Crystal record: Sm8CoGa3 (P63mc)

The starting structure is Materials Project mp-1191458.

VASP relaxed the atoms and the lattice in PBE, with PBE PAW potentials (Co, Ga_d, Sm_3), a 520 eV cutoff, Gaussian smearing of 0.1 eV and 3×3×4 k-points along the computed cell's own vectors. The spins are collinear and spin–orbit coupling is left out, so no moment has an orbital part. An atom's moment is the part within a sphere round it, so the atoms' moments needn't add up to the cell's.

Computing times, on virtual CPUs of a shared server
Method | k-points | Work | Runs | Total CPU time
PBE (VASP) | 3×3×4 | 1 cell of 24 atoms, relaxed | 3 | 3.5 h
A total includes any relaxation, mostly from another method's geometry, and further runs for band edges, spin states, other properties or references, whose cells and meshes can differ.

The 4f electrons of Sm are frozen in the core, as in Sm³⁺, so no computed moment includes theirs. By Hund's rules the free ion has 0.71 μB, from spin and orbit together, and a crystal's field can lower that. The PBE formation energy is against the pure elements, each relaxed by the same method, and has no fitted corrections. In a test on known compounds, such values lay typically 0.05 eV per atom from measured enthalpies, and over 0.18 in one case of ten. It doesn't show whether the crystal is stable against other compounds.

The crystal is hexagonal (P63mc). Its 24-atom cell in fractional coordinates:
a, b, c = 10.277, 10.277, 7.037 Å; α, β, γ = 90°, 90°, 120°
Co 0.3333 0.6667 0.0566
Co 0.6667 0.3333 0.5566
Ga 0.6726 0.8363 0.5398
Ga 0.1637 0.8363 0.5398
Ga 0.1637 0.3274 0.5398
Ga 0.3274 0.1637 0.0398
Ga 0.8363 0.1637 0.0398
Ga 0.8363 0.6726 0.0398
Sm 0.6566 0.8283 0.9891
Sm 0.1717 0.8283 0.9891
Sm 0.1717 0.3434 0.9891
Sm 0.3434 0.1717 0.4891
Sm 0.8283 0.1717 0.4891
Sm 0.8283 0.6566 0.4891
Sm 0.3333 0.6667 0.6744
Sm 0.6667 0.3333 0.1744
Sm 0.0754 0.5377 0.292
Sm 0.4623 0.5377 0.292
Sm 0.4623 0.9246 0.292
Sm 0.9246 0.4623 0.792
Sm 0.5377 0.4623 0.792
Sm 0.5377 0.0754 0.792
Sm 0 0 0.2694
Sm 0 0 0.7694

Spin moments in μB, without the 4f electrons of Sm, in the same order of atoms:
PBE: 0.00 0.00 0.00 0.00 0.00 0.00 0.00 0.00 0.00 0.00 0.00 0.00 0.00 0.00 0.00 0.00 0.00 0.00 0.00 0.00 0.00 0.00 0.00 0.00

Property | Method and value
Net spin moment of the 24-atom cell, without the 4f electrons of Sm | PBE gives 0.00 μB
Formation energy | PBE gives −0.359 eV/atom
Volume | PBE gives 26.82 Å³ per atom

In PBE the state given has no atom with a moment of 0.1 μB or more, and no gap or one of under 0.1 eV. Its spins started with sizes of 2.5 μB on Co. The crystal was first relaxed from a start with parallel spins, and one other pattern of signs was then tried at that geometry. That ended with much the same moments as the first. An order that wasn't tried may lie lower. The relaxation kept the symmetry of the atoms and their starting spins. Any distortions of under 0.02 Å were then averaged out.